Relaxed structures: FeCl2

Biaxial strain was applied to FeCl2 in the (0001) plane. Positive strain is tensile. The atoms and the rest of the lattice relaxed, so that the only stress is the imposed one.

FeCl2 (P-3m1), -1% biaxial strain in the (0001) plane, spin-polarized, relaxed in rev-vdW-DF2 (VASP):
{"group": "P-3m1", "cell": {"a": 3.438, "c": 5.86}, "sites": [["Cl", "2d", "1/3", "2/3", 0.7428], ["Fe", "1b", 0, 0, 0.5]]}

FeCl2 (P-3m1), -2% biaxial strain in the (0001) plane, spin-polarized, relaxed in rev-vdW-DF2 (VASP):
{"group": "P-3m1", "cell": {"a": 3.403, "c": 5.903}, "sites": [["Cl", "2d", "1/3", "2/3", 0.2564], ["Fe", "1b", 0, 0, 0.5]]}

FeCl2 (P-3m1), -3% biaxial strain in the (0001) plane, spin-polarized, relaxed in rev-vdW-DF2 (VASP):
{"group": "P-3m1", "cell": {"a": 3.368, "c": 5.945}, "sites": [["Cl", "2d", "1/3", "2/3", 0.2554], ["Fe", "1b", 0, 0, 0.5]]}

FeCl2 (P-3m1), -3% biaxial strain in the (0001) plane, other dimensions held, spin-polarized, relaxed in rev-vdW-DF2 (VASP):
{"group": "P-3m1", "cell": {"a": 3.368, "c": 5.819}, "sites": [["Cl", "2d", "1/3", "2/3", 0.2512], ["Fe", "1b", 0, 0, 0.5]]}
